Relaxed structures: GaAlB2P4

In GaAlB2P4, every Ga atom was replaced by In or Sb. Each began in the structure of GaAlB2P4, and the atoms and the lattice relaxed within its symmetry.

GaAlB2P4 (Pm), relaxed in GAM (VASP):
{"group": "Pm", "cell": {"a": 6.095, "b": 3.522, "c": 6.254, "beta": 108.93}, "sites": [["Al", "1b", 0.5017, 0.5, 0.0041], ["B", "1a", 0.5018, 0, 0.506], ["B", "1b", 0.002, 0.5, 0.5056], ["Ga", "1a", 0.0006, 0, 0.0024], ["P", "1a", 0.1346, 0, 0.4033], ["P", "1a", 0.6098, 0, 0.838], ["P", "1b", 0.1151, 0.5, 0.837], ["P", "1b", 0.6345, 0.5, 0.4037]]}

GaAlB2P4 (Pm), relaxed in r2SCAN+SOC (our DFT code):
{"group": "Pm", "cell": {"a": 6.109, "b": 3.53, "c": 6.255, "beta": 108.98}, "sites": [["Al", "1b", 0.5019, 0.5, 0.004], ["B", "1a", 0.5021, 0, 0.5058], ["B", "1b", 0.0016, 0.5, 0.5061], ["Ga", "1a", 0.0009, 0, 0.0035], ["P", "1a", 0.1336, 0, 0.4011], ["P", "1a", 0.612, 0, 0.8383], ["P", "1b", 0.1138, 0.5, 0.839], ["P", "1b", 0.6341, 0.5, 0.4023]]}

InAlB2P4 (Pm), relaxed in GAM (VASP):
{"group": "Pm", "cell": {"a": 6.213, "b": 3.584, "c": 6.441, "beta": 108.7}, "sites": [["Al", "1b", 0.5002, 0.5, 0.9997], ["B", "1a", 0.5007, 0, 0.5078], ["B", "1b", 0.0047, 0.5, 0.5076], ["In", "1a", 0.0023, 0, 0.0107], ["P", "1a", 0.1396, 0, 0.416], ["P", "1a", 0.5966, 0, 0.8316], ["P", "1b", 0.1229, 0.5, 0.8248], ["P", "1b", 0.633, 0.5, 0.4018]]}

InAlB2P4 (Pm), relaxed in LDA (CP2K):
{"group": "Pm", "cell": {"a": 6.129, "b": 3.541, "c": 6.402, "beta": 108.43}, "sites": [["Al", "1b", 0.5015, 0.5, 0.0015], ["B", "1a", 0.5008, 0, 0.507], ["B", "1b", 0.0033, 0.5, 0.5071], ["In", "1a", 0.0035, 0, 0.0147], ["P", "1a", 0.1396, 0, 0.4169], ["P", "1a", 0.5967, 0, 0.8293], ["P", "1b", 0.122, 0.5, 0.8227], ["P", "1b", 0.6325, 0.5, 0.4008]]}

SbAlB2P4 (Pm), unstable to distortion according to a learned potential, relaxed in PBEsol (our DFT code):
{"group": "Pm", "cell": {"a": 5.885, "b": 3.444, "c": 6.942, "beta": 111.92}, "sites": [["Al", "1b", 0.5185, 0.5, 0.0141], ["B", "1a", 0.4921, 0, 0.517], ["B", "1b", 0.9746, 0.5, 0.4881], ["P", "1a", 0.1162, 0, 0.4307], ["P", "1a", 0.6168, 0, 0.8343], ["P", "1b", 0.1136, 0.5, 0.7864], ["P", "1b", 0.6046, 0.5, 0.4003], ["Sb", "1a", 0.0636, 0, 0.0292]]}

SbAlB2P4 (Pm), unstable to distortion according to a learned potential, relaxed in GAM (VASP):
{"group": "Pm", "cell": {"a": 5.841, "b": 3.422, "c": 6.898, "beta": 109.65}, "sites": [["Al", "1b", 0.4936, 0.5, 0.0194], ["B", "1a", 0.4984, 0, 0.5276], ["B", "1b", 0.9759, 0.5, 0.4795], ["P", "1a", 0.1244, 0, 0.426], ["P", "1a", 0.6194, 0, 0.8503], ["P", "1b", 0.1084, 0.5, 0.7725], ["P", "1b", 0.6126, 0.5, 0.4098], ["Sb", "1a", 0.0674, 0, 0.0149]]}

SbAlB2P4 (Pm), unstable to distortion according to a learned potential, relaxed in r2SCAN+SOC (our DFT code):
{"group": "Pm", "cell": {"a": 5.948, "b": 3.477, "c": 6.969, "beta": 111.95}, "sites": [["Al", "1b", 0.5134, 0.5, 0.0094], ["B", "1a", 0.4925, 0, 0.5172], ["B", "1b", 0.978, 0.5, 0.4912], ["P", "1a", 0.1172, 0, 0.4305], ["P", "1a", 0.6189, 0, 0.8379], ["P", "1b", 0.1112, 0.5, 0.7883], ["P", "1b", 0.6077, 0.5, 0.3992], ["Sb", "1a", 0.0611, 0, 0.0264]]}

SbAlB2P4 (Pm), unstable to distortion according to a learned potential, relaxed in LDA (CP2K):
{"group": "Pm", "cell": {"a": 5.868, "b": 3.432, "c": 6.886, "beta": 111.69}, "sites": [["Al", "1b", 0.5162, 0.5, 0.0116], ["B", "1a", 0.493, 0, 0.5167], ["B", "1b", 0.977, 0.5, 0.4898], ["P", "1a", 0.119, 0, 0.4328], ["P", "1a", 0.6148, 0, 0.8338], ["P", "1b", 0.1139, 0.5, 0.7879], ["P", "1b", 0.6071, 0.5, 0.3997], ["Sb", "1a", 0.059, 0, 0.0277]]}

SbAlB2P4 (Pm), held on the lattice of GaAlB2P4, relaxed in r2SCAN (our DFT code):
{"group": "Pm", "cell": {"a": 6.108, "b": 3.531, "c": 6.254, "beta": 108.96}, "sites": [["Al", "1b", 0.5155, 0.5, 0.0026], ["B", "1a", 0.5349, 0, 0.4749], ["B", "1b", 0.0266, 0.5, 0.5196], ["P", "1a", 0.1831, 0, 0.4588], ["P", "1a", 0.511, 0, 0.7726], ["P", "1b", 0.1144, 0.5, 0.8496], ["P", "1b", 0.6688, 0.5, 0.3941], ["Sb", "1a", 0.9457, 0, 0.0278]]}

SbAlB2P4 (Pm), held on the lattice of GaAlB2P4, relaxed in PBEsol (our DFT code):
{"group": "Pm", "cell": {"a": 6.066, "b": 3.508, "c": 6.245, "beta": 108.82}, "sites": [["Al", "1b", 0.5181, 0.5, 0.0082], ["B", "1a", 0.5364, 0, 0.4757], ["B", "1b", 0.0276, 0.5, 0.517], ["P", "1a", 0.1813, 0, 0.4546], ["P", "1a", 0.5074, 0, 0.7723], ["P", "1b", 0.115, 0.5, 0.8463], ["P", "1b", 0.6712, 0.5, 0.3989], ["Sb", "1a", 0.943, 0, 0.0271]]}

SbAlB2P4 (Pm), held on the lattice of GaAlB2P4, relaxed in GAM (VASP):
{"group": "Pm", "cell": {"a": 6.094, "b": 3.522, "c": 6.253, "beta": 108.92}, "sites": [["Al", "1b", 0.5367, 0.5, 0.0032], ["B", "1a", 0.5297, 0, 0.472], ["B", "1b", 0.0265, 0.5, 0.5256], ["P", "1a", 0.1811, 0, 0.4586], ["P", "1a", 0.491, 0, 0.7616], ["P", "1b", 0.1248, 0.5, 0.857], ["P", "1b", 0.6688, 0.5, 0.3971], ["Sb", "1a", 0.9415, 0, 0.0249]]}

SbAlB2P4 (Pm), held on the lattice of GaAlB2P4, relaxed in LDA (CP2K):
{"group": "Pm", "cell": {"a": 6.03, "b": 3.488, "c": 6.196, "beta": 108.86}, "sites": [["Al", "1b", 0.5227, 0.5, 0.009], ["B", "1a", 0.5328, 0, 0.477], ["B", "1b", 0.0254, 0.5, 0.5169], ["P", "1a", 0.178, 0, 0.4537], ["P", "1a", 0.5059, 0, 0.7743], ["P", "1b", 0.1209, 0.5, 0.8468], ["P", "1b", 0.668, 0.5, 0.4002], ["Sb", "1a", 0.9464, 0, 0.0221]]}
